Tetragonal MoWIr4Ga2 from first principles

MoWIr4Ga2 was modelled from WIr2Ga (P4/mmm) by making a 1 + 1 superlattice of W and Mo (110) planes.

Method
Structure relaxed by r2SCAN in the program VASP. Also run on that structure: the hybrid HSE06 (VASP) and LDA+SOC (GPAW). Relaxed separately: PBEsol (VASP).

Computing times, on virtual CPUs of a shared AMD EPYC server
Method | k-points | One run
r2SCAN (VASP) | 9×9×5 | not given
r2SCAN (GPAW) | 9×9×5 | 3 min on 8 CPUs
PBEsol (VASP) | 9×9×5 | not given
LDA+SOC (GPAW) | 9×9×5 | 8.7 min on 2 CPUs
LAK (VASP) | 9×9×5 | not given
MS-B86bl (VASP) | 9×9×5 | not given
HSE06 (VASP) | 8×8×6 | not given
PBEsol+DMFT (w2dynamics) | 10×10×6 | not given
One run is the wall time to compute the 8-atom cell from scratch, at fixed geometry with those k-points, plus any analysis of its bands, orbitals and charges, which differs between methods. HSE06 (VASP) takes its exact exchange from every second k-point along each axis. DMFT's k-points and times are for primitive cells, which can have fewer atoms, and one run covers its bands and all the iterations of its loop.

HSE06 tends to make a metal's bands too wide and its moments too large, so a GGA is often nearer to measurement. The density of states is a broadened average over interpolated bands, and can be 20% or more from the value at the Fermi level itself.

Structure
The crystal is tetragonal (P4/mmm). Its primitive cell in JSON:
{"lattice_angstrom": [[0.0, 4.0115, 0.0], [0.0, 0.0, 4.0115], [7.1388, 0.0, 0.0]], "species": ["Ga", "Ga", "Mo", "W", "Ir", "Ir", "Ir", "Ir"], "fractional": [[0.5, 0.0, 0.5], [0.0, 0.5, 0.5], [0.5, 0.0, 0.0], [0.0, 0.5, 0.0], [0.0, 0.0, 0.7382], [0.5, 0.5, 0.7382], [0.0, 0.0, 0.2618], [0.5, 0.5, 0.2618]]}

Properties
Property | r2SCAN | HSE06 | PBEsol | LDA+SOC
Formation energy (eV/atom) | −0.417 | n/a | −0.398 | n/a
Volume per atom (Å³) | 14.36 | n/a | 14.21 | n/a
Density of states within 0.4 eV of E_F (states/eV per atom) | 0.36 | 0.24 | 0.40 | 0.43

It has no band gap in r2SCAN, and the states at the Fermi level are mainly Ir d and Mo d. It has none in HSE06 either. Dynamical mean-field theory (PBEsol+DMFT in w2dynamics; U = 3.2 eV and J = 0.53 eV on Mo d) describes the paramagnet at 600 K. Such results depend on U and J. The paramagnet is a Fermi liquid. It has a mass enhancement of 1.1 and no large unscreened d moment.

Stability
At 0 K, the machine-learned potential PET-OMat-S finds no imaginary vibration in a supercell of 32 atoms.